Relaxed structures: Pb3Se2Te

In Pb3Se2Te, one Se atom in 10 was replaced by I or Bi. All runs used one cell of 30 atoms, in which the atoms and the lattice relaxed.

Pb3Se2Te (C2/m), relaxed in PBE (Quantum ESPRESSO):
{"group": "C2/m", "cell": {"a": 7.779, "b": 13.43, "c": 4.469, "beta": 124.93}, "sites": [["Pb", "2a", 0, 0, 0], ["Pb", "4g", 0, 0.3233, 0], ["Se", "4h", 0, 0.1637, 0.5], ["Te", "2d", 0, 0.5, 0.5]]}

I substituting for Se in Pb3Se2Te (C2/m), 1 in 10, relaxed in PBE (Quantum ESPRESSO):
30
Lattice="-6.7571 -3.2014 -6.7447 -6.7571 -3.2014 6.7447 -9.0212 6.4278 0" pbc="T T T"
Te -11.329 -0.001 -6.695
Se -8.994 -3.207 -4.542
Se -13.534 3.276 -4.541
Pb -8.987 -0.106 -4.365
Pb -13.621 0.311 -4.341
Pb -6.747 -3.112 -2.355
Pb -11.271 3.221 -2.385
Se -11.321 0.02 -2.259
Pb -11.1 -3.296 -2.225
Se -15.8 0.012 -2.193
Se -6.761 0.008 -2.218
Pb -9.252 0.032 -0.155
Pb -4.269 -0.017 -0.155
Te -13.518 -3.194 -0.007
Te -8.95 -3.186 0.05
Pb -18.028 0.02 0.01
Pb -13.527 0.004 -0.027
Te -13.516 3.222 -0.003
Te -9.027 3.221 -0.003
Se -15.765 -0.034 2.204
Se -11.285 0.021 2.202
I -6.761 0.008 2.169
Pb -11.292 -3.081 2.379
Pb -15.678 2.931 2.404
Pb -11.271 3.221 2.387
Pb -13.531 -0.075 4.39
Se -8.957 -3.206 4.485
Pb -9.178 0.11 4.52
Se -13.499 3.23 4.552
Pb -6.752 -3.19 6.717

Bi substituting for Se in Pb3Se2Te (C2/m), 1 in 10, relaxed in PBE (Quantum ESPRESSO):
30
Lattice="-6.7004 -3.1826 -6.7325 -6.7004 -3.1826 6.7325 -8.9656 6.4323 0" pbc="T T T"
Pb -15.64 3.249 -6.67
Se -8.92 -3.201 -4.555
Se -13.445 3.344 -4.544
Pb -8.902 0.081 -4.361
Pb -13.44 0.037 -4.298
Pb -15.659 3.235 -2.386
Pb -11.089 -3.088 -2.322
Pb -11.193 3.236 -2.344
Se -11.217 0.036 -2.246
Se -6.71 0.02 -2.221
Se -15.694 0.078 -2.198
Te -13.41 -3.163 -0.055
Te -8.877 -3.176 0.037
Pb -9.015 0.02 -0.046
Pb -4.405 0.02 -0.046
Pb -17.893 0.054 -0.016
Te -13.416 3.239 -0.043
Te -8.969 3.234 -0.043
Te -4.543 3.216 0.037
Pb -13.445 0.041 0.062
Se -15.64 -0.055 2.188
Bi -6.71 0.02 2.187
Se -11.2 0.058 2.177
Pb -11.218 -3.223 2.372
Pb -11.193 3.236 2.389
Pb -15.646 3.253 2.435
Pb -13.426 0.055 4.347
Pb -9.032 -0.054 4.41
Se -8.903 -3.179 4.486
Se -13.392 3.212 4.534
